Relaxed structures: HfTi2VO8

In HfTi2VO8, one Ti atom in 4 (site 2 of 2) was replaced by Fe, Ta or W. All runs used one cell of 24 atoms, in which the atoms and the lattice relaxed.

HfTi2VO8 (Pm), spin-polarized, relaxed in PBEsol (VASP):
{"group": "Pm", "cell": {"a": 6.012, "b": 3.771, "c": 9.064, "beta": 91.51}, "sites": [["Hf", "1b", 0.9945, 0.5, 0.6388], ["O", "1a", 0.2492, 0, 0.2382], ["O", "1a", 0.4749, 0, 0.9197], ["O", "1a", 0.7561, 0, 0.2469], ["O", "1a", 0.9364, 0, 0.5712], ["O", "1b", 0.0415, 0.5, 0.4106], ["O", "1b", 0.2722, 0.5, 0.7437], ["O", "1b", 0.5103, 0.5, 0.0838], ["O", "1b", 0.7561, 0.5, 0.7872], ["Ti", "1a", 0.006, 0, 0.3547], ["Ti", "1a", 0.4974, 0, 0.1327], ["V", "1b", 0.5052, 0.5, 0.8726]]}

Fe substituting for Ti (site 2 of 2) in HfTi2VO8 (Pm), 1 in 4, spin-polarized, relaxed in PBEsol (VASP):
24
Lattice="5.9204 3.719 -0.1337 -5.9205 3.7193 0.1337 -0.1979 3.7191 9.2492" pbc="T T T"
O 3.12 3.718 0.747
O -2.901 3.718 0.829
V 2.923 5.566 1.104
V -2.998 5.588 1.238
O 1.483 1.884 1.98
O 1.483 5.551 1.981
O 4.304 5.629 2.213
O -1.616 5.525 2.347
Hf 0.003 1.876 3.387
Hf 0.003 5.56 3.387
O 0.424 7.437 3.927
O 0.468 3.718 3.962
O -0.53 5.62 5.361
O -0.529 9.254 5.361
Ti -0.238 7.437 5.933
Fe -0.234 3.718 5.96
O 1.335 3.718 6.879
O 1.288 7.437 6.852
O 4.228 7.436 6.99
O -1.628 7.438 7.132
Ti 2.775 7.437 7.925
Ti -3.161 7.437 8.058
O 2.658 5.585 8.481
O -3.262 5.569 8.615

Ta substituting for Ti (site 2 of 2) in HfTi2VO8 (Pm), 1 in 4, spin-polarized, relaxed in PBEsol (VASP):
24
Lattice="6.1767 3.8737 0.0032 -6.1767 3.8737 -0.0032 -0.0013 3.8737 8.843" pbc="T T T"
O -3.018 3.874 0.752
O 3.012 3.874 0.754
V -3.093 5.811 1.088
V 3.084 5.81 1.092
O -1.587 1.895 2.039
O 1.568 1.895 2.027
O -1.587 5.853 2.039
O 1.568 5.852 2.027
Hf -0.005 1.91 3.119
Hf -0.005 5.838 3.119
O -0.003 3.874 3.726
O -0.003 7.747 3.767
O 0.004 5.796 5.264
O 0.004 9.699 5.264
Ti 0.004 7.747 5.743
Ta 0.004 3.874 5.752
O -1.483 7.747 6.737
O 1.496 7.747 6.731
O -4.637 7.747 6.762
O 4.65 7.747 6.776
Ti -3.022 7.747 7.735
Ti 3.029 7.747 7.738
O -3.085 5.811 8.03
O 3.091 5.811 8.034

W substituting for Ti (site 2 of 2) in HfTi2VO8 (Pm), 1 in 4, spin-polarized, relaxed in PBEsol (VASP):
24
Lattice="6.174 3.8784 0.0037 -6.174 3.8784 -0.0037 0.0005 3.8784 8.8208" pbc="T T T"
O 3.034 3.878 0.742
O -3.036 3.878 0.759
V -3.095 5.824 1.085
V 3.079 5.811 1.089
O -1.583 1.909 2.039
O 1.569 1.916 2.037
O -1.583 5.848 2.039
O 1.569 5.84 2.037
Hf -0.008 1.902 3.12
Hf -0.008 5.855 3.12
O 0.012 3.878 3.742
O -0.006 7.757 3.766
O -0.025 5.799 5.27
O -0.025 9.714 5.27
W 0.018 3.878 5.71
Ti 0.001 7.757 5.746
O -4.641 7.757 6.673
O 1.526 7.757 6.679
O 4.672 7.757 6.707
O -1.465 7.757 6.78
Ti -3.024 7.757 7.722
Ti 3.052 7.757 7.688
O -3.1 5.819 8.013
O 3.074 5.816 8.017
